Relaxed structures: Ba2Au2Sn

In Ba2Au2Sn, a fraction x of the Ba atoms was replaced by Sr. Every composition used one cell of 10 atoms with 4 of these sites, and the atoms and the lattice relaxed.

Ba2Au2Sn (C2/m), relaxed in r2SCAN (VASP):
{"group": "C2/m", "cell": {"a": 8.136, "b": 9.611, "c": 4.854, "beta": 126.62}, "sites": [["Au", "4i", 0.2203, 0.5, 0.7197], ["Ba", "4g", 0, 0.2961, 0], ["Sn", "2c", 0, 0, 0.5]]}

Ba2Au2Sn (C2/m), relaxed in PBEsol (GPAW):
{"group": "C2/m", "cell": {"a": 7.99, "b": 9.592, "c": 4.781, "beta": 126.74}, "sites": [["Au", "4i", 0.2237, 0.5, 0.7229], ["Ba", "4g", 0, 0.2974, 0], ["Sn", "2c", 0, 0, 0.5]]}

Ba3SrAu4Sn2 (C2), relaxed in PBEsol (GPAW):
{"group": "C2", "cell": {"a": 7.959, "b": 9.477, "c": 7.969, "beta": 106.95}, "sites": [["Au", "4c", 0.1342, 0.5038, 0.3551], ["Au", "4c", 0.1416, 0.999, 0.8663], ["Ba", "2a", 0, 0.297, 0], ["Ba", "2b", 0, 0.2029, 0.5], ["Ba", "2b", 0, 0.7974, 0.5], ["Sn", "4c", 0.248, 0.9973, 0.2479], ["Sr", "2a", 0, 0.7023, 0]]}

BaSrAu2Sn (C2), relaxed in r2SCAN (VASP):
{"group": "C2", "cell": {"a": 8.051, "b": 9.39, "c": 4.756, "beta": 126.21}, "sites": [["Au", "4c", 0.2189, 0.497, 0.7195], ["Ba", "2a", 0, 0.7045, 0], ["Sn", "2b", 0, 0.0056, 0.5], ["Sr", "2a", 0, 0.2959, 0]]}

BaSrAu2Sn (C2), relaxed in PBEsol (GPAW):
{"group": "C2", "cell": {"a": 7.925, "b": 9.371, "c": 4.689, "beta": 126.28}, "sites": [["Au", "4c", 0.2219, 0.503, 0.7212], ["Ba", "2a", 0, 0.2968, 0], ["Sn", "2b", 0, 0.9944, 0.5], ["Sr", "2a", 0, 0.7029, 0]]}

BaSr3Au4Sn2 (C2), relaxed in PBEsol (GPAW):
{"group": "C2", "cell": {"a": 7.884, "b": 9.235, "c": 7.884, "beta": 107.44}, "sites": [["Au", "4c", 0.1353, 0.9986, 0.8558], ["Au", "4c", 0.1423, 0.5046, 0.365], ["Ba", "2a", 0, 0.2963, 0], ["Sn", "4c", 0.2479, 0.4969, 0.7473], ["Sr", "2a", 0, 0.7031, 0], ["Sr", "2b", 0, 0.2031, 0.5], ["Sr", "2b", 0, 0.7974, 0.5]]}

Sr2Au2Sn (C2/m), relaxed in r2SCAN (VASP):
{"group": "C2/m", "cell": {"a": 7.943, "b": 9.124, "c": 4.689, "beta": 126.09}, "sites": [["Au", "4i", 0.2185, 0.5, 0.7186], ["Sn", "2c", 0, 0, 0.5], ["Sr", "4g", 0, 0.2958, 0]]}

Sr2Au2Sn (C2/m), relaxed in PBEsol (GPAW):
{"group": "C2/m", "cell": {"a": 7.835, "b": 9.097, "c": 4.633, "beta": 126.19}, "sites": [["Au", "4i", 0.2213, 0.5, 0.7215], ["Sn", "2c", 0, 0, 0.5], ["Sr", "4g", 0, 0.2969, 0]]}
